Relaxed structures: MnCu

Films of MnCu with (11-20) faces were cut to different thicknesses. Each has the bulk's composition, and bare surfaces. Indices refer to the conventional cell of the ordered crystal (R-3m). On the cubic axes of the simpler crystal in which Mn and Cu aren't told apart, (11-20) is of the type {110}. The in-plane lattice was held at the bulk's, and all atoms relaxed.

MnCu (R-3m), spin-polarized, not the ground state, relaxed in PBE (Quantum ESPRESSO):
{"group": "R-3m", "cell": {"a": 2.57, "c": 12.904}, "sites": [["Cu", "3b", 0, 0, 0.5], ["Mn", "3a", 0, 0, 0]]}

The (11-20) surface of MnCu (R-3m), 5.1 Å film, spin-polarized, not the ground state, relaxed in PBE (Quantum ESPRESSO):
8
Lattice="4.5498 -0.0021 0 -1.4488 4.2075 0 0 0 16.8557" pbc="T T F"
Mn -0.724 2.104 6.329
Cu 2.275 -0.001 6.623
Cu 1.551 2.103 7.656
Mn 0 0 7.833
Mn -0.724 2.104 9.023
Cu 2.275 -0.001 9.2
Cu 1.551 2.103 10.232
Mn 0 0 10.526

The (11-20) surface of MnCu (R-3m), 6.4 Å film, spin-polarized, not the ground state, relaxed in PBE (Quantum ESPRESSO):
10
Lattice="4.5498 -0.0021 0 -1.4488 4.2075 0 0 0 18.141" pbc="T T F"
Mn -0.724 2.104 6.287
Cu 2.275 -0.001 6.544
Mn 0 0 7.75
Cu 1.551 2.103 7.705
Cu 2.275 -0.001 9.07
Mn -0.724 2.104 9.07
Mn 0 0 10.391
Cu 1.551 2.103 10.436
Cu 2.275 -0.001 11.597
Mn -0.724 2.104 11.854

The (11-20) surface of MnCu (R-3m), 7.7 Å film, spin-polarized, not the ground state, relaxed in PBE (Quantum ESPRESSO):
12
Lattice="4.5498 -0.0021 0 -1.4488 4.2075 0 0 0 19.4262" pbc="T T F"
Mn -0.724 2.104 6.319
Cu 2.275 -0.001 6.598
Cu 1.551 2.103 7.681
Mn 0 0 7.787
Mn -0.724 2.104 8.998
Cu 2.275 -0.001 9.131
Cu 1.551 2.103 10.296
Mn 0 0 10.428
Mn -0.724 2.104 11.639
Cu 2.275 -0.001 11.745
Cu 1.551 2.103 12.828
Mn 0 0 13.107

The (11-20) surface of MnCu (R-3m), 9.0 Å film, spin-polarized, not the ground state, relaxed in PBE (Quantum ESPRESSO):
14
Lattice="4.5498 -0.0021 0 -1.4488 4.2075 0 0 0 20.7114" pbc="T T F"
Mn -0.724 2.104 6.224
Cu 2.275 -0.001 6.511
Cu 1.551 2.103 7.639
Mn 0 0 7.681
Mn -0.724 2.104 8.966
Cu 2.275 -0.001 9.061
Mn 0 0 10.356
Cu 1.551 2.103 10.356
Cu 2.275 -0.001 11.651
Mn -0.724 2.104 11.745
Mn 0 0 13.031
Cu 1.551 2.103 13.073
Cu 2.275 -0.001 14.2
Mn -0.724 2.104 14.488
